Computed properties of UNi5Al2 (I4/mmm)

This crystal was modelled from UPd5Al2 (I4/mmm) by replacing Pd by Ni.

How was it computed?
Our DFT code relaxed the cell in PBEsol, with our DFT code's soft PAW datasets, plane waves to 420 eV, Gaussian smearing of 0.1 eV. That geometry also served for the hybrid HSE06 (our DFT code).

Computing times, on virtual CPUs of a shared AMD EPYC server
Method | k-points | One run
PBEsol (our DFT code) | 10×10×10 | 95 s on 2 CPUs
r2SCAN (VASP) | 10×10×10 | not given
r2SCAN-L (VASP) | 10×10×10 | not given
HSE06 (our DFT code) | 8×8×8 | 4.7 min on 16 CPUs
HISS (our DFT code) | 8×8×8 | 5.9 min on 16 CPUs
One run is the wall time to compute the 8-atom cell from scratch, at fixed geometry with those k-points, plus any analysis of its bands, orbitals and charges, which differs between methods.

In compounds of U, Np and Pu the orbital moment opposes the spin and is usually the larger, so a spin moment doesn't compare with a measured moment. Several 5f metals to which DFT gives moments, such as δ-Pu and UAl2, really have no magnetic order. Spin-orbit coupling is strong in a 5f shell, and a method leaves it out unless its name or settings say otherwise. PBEsol: Without a Hubbard U, the 5f levels lie too near the Fermi level, and PBEsol's volumes for magnetic 5f compounds are typically 4 to 5% below the measured ones. HSE06: A partly filled 5f shell can settle in one of several states, which need not be the lowest, nor the same in every cell. HSE06 tends to make a metal's bands too wide and its moments too large, so a GGA is often nearer to measurement. Bulk UNi5Al2 was computed with parallel spins. At its relaxed geometry under PBEsol, the lower of two antiparallel starts ends within 15 meV per magnetic atom, so the true order is left open.

Where are the atoms?
The crystal is tetragonal (I4/mmm). Its primitive cell in POSCAR format:
UNi5Al2
1.0
-2.7123 0 -2.7123
2.7123 0 -2.7123
0 -6.8974 2.7123
Al Ni U
2 5 1
Direct
0.2526 0.2526 0.5052
0.7474 0.7474 0.4948
0.8673 0.3673 0.7346
0.6327 0.1327 0.2654
0.3673 0.8673 0.7346
0.1327 0.6327 0.2654
0.5 0.5 0
0 0 0

What does the calculation predict?
Property | PBEsol | HSE06
Formation energy (eV/atom) | −0.351 | n/a
Spin moment per atom (μB) | 0.14 | 0.25
Volume per atom (Å³) | 12.69 | n/a

It has no band gap in PBEsol, and the states at the Fermi level are mainly U f and Ni d. It has none in HSE06 or HISS either.

What is known of its stability?
At 0 K, PBEsol finds no imaginary vibration at the zone centre.